Crystal record: Ba2Zr2Se3Te3 (Amm2)

The starting structure is that of BaZrSe3 (P6_3/mmc), with half of the Se replaced by Te in one ordered arrangement.

How was it computed?
Structure relaxed by PBEsol in the program GPAW. Relaxed separately: the machine-learned potential PET-OMat-S.

Computing times, on virtual CPUs of a shared server
Method | k-points | One run
PBEsol (GPAW) | 5×5×5 | 2.9 min on 6 CPUs
r2SCAN (VASP) | 5×5×5 | not given
PET-OMat-S | n/a | under 1 s on 1 CPU
One run is the wall time to compute the 10-atom cell from scratch, at fixed geometry with those k-points, plus any analysis of its bands, orbitals and charges, which differs between methods.

A machine-learned potential finds that this structure, once disturbed, distorts and gains at least 38 meV per atom. The density of states is a broadened average over interpolated bands, and can be 20% or more from the value at the Fermi level itself.

Where are the atoms?
The crystal is orthorhombic (Amm2). Its primitive cell in extended XYZ format, in Å:
10
Lattice="6.3942 0 0 0 3.5947 6.5204 0 -3.5947 6.5204" pbc="T T T"
Se 3.197 0 2.228
Se 0 -1.69 7.632
Se 0 1.69 7.632
Zr 4.831 0 0.173
Zr 1.564 0 0.173
Te 3.197 1.642 5.292
Te 3.197 -1.642 5.292
Te 0 0 10.728
Ba 0 0 4.364
Ba 3.197 0 8.65

What is known of its stability?
At 0 K, PET-OMat-S finds it unstable, with imaginary vibration at the zone centre (down to 37i cm⁻¹).

What does the calculation predict?
Formation energy (eV/atom): PBEsol gives −1.400, PET-OMat-S gives −1.388
Volume per atom (Å³): PBEsol gives 29.97, PET-OMat-S gives 32.54
Density of states at E_F (states/eV per atom): PBEsol gives 0.24

It has no band gap in PBEsol, and the states at the Fermi level are mainly Zr d and Te p.